Relaxed structures: W2MoO9

In W2MoO9, every Mo atom was replaced by Cr, Se or Te. Each began in the structure of W2MoO9, and the atoms and the lattice relaxed within its symmetry.

W2SeO9 (Cmmm), held on the lattice of W2MoO9, relaxed in PBE (VASP):
{"group": "Cmmm", "cell": {"a": 7.46, "b": 12.891, "c": 3.829}, "sites": [["O", "2c", 0, 0.5, 0.5], ["O", "4f", 0.25, 0.25, 0.5], ["O", "4i", 0, 0.2137, 0], ["O", "8p", 0.1807, 0.3956, 0], ["Se", "2b", 0, 0.5, 0], ["W", "4e", 0.25, 0.25, 0]]}
